Crystal record: In2BP2As (P-3m1)

In2BP2As was built from In2GaP2As (P-3m1; itself made from InP by substitution) by replacing Ga by B.

Method
We optimised the atoms and lattice with plane-wave LDA in VASP, keeping the symmetry.

Computing times, on virtual CPUs of a shared server
Method | k-points | One run
LDA (VASP) | 12×12×4 | 2.4 min on 1 CPU
One run is the wall time to compute the 6-atom cell from scratch, at fixed geometry with those k-points, plus any analysis of its bands, orbitals and charges, which differs between methods.

The cell's proportions changed by 59% as it relaxed. A machine-learned potential finds that this structure, once disturbed, distorts and gains at least 279 meV per atom. The density of states is a broadened average over interpolated bands, and can be 20% or more from the value at the Fermi level itself. The formation energy's elemental references include orthorhombic P.

Structure
The crystal is trigonal (P-3m1). Its primitive cell in extended XYZ format, in Å:
6
Lattice="3.1081 0 0 -1.5541 2.6917 0 0 0 12.2159" pbc="T T T"
P 1.554 0.897 1.136
P 0 1.794 11.08
B 0 0 0
As 0 0 6.108
In 1.554 0.897 8.625
In 0 1.794 3.591

Properties
Property | LDA
Formation energy (eV/atom) | 0.322
Volume per atom (Å³) | 17.03
Density of states at E_F (states/eV per atom) | 0.42

It has no band gap in LDA. The machine-learned potential PET-MAD-S 1.6 has no result, as it relaxes the crystal to another structure.

Stability
In LDA it is unstable against its elements.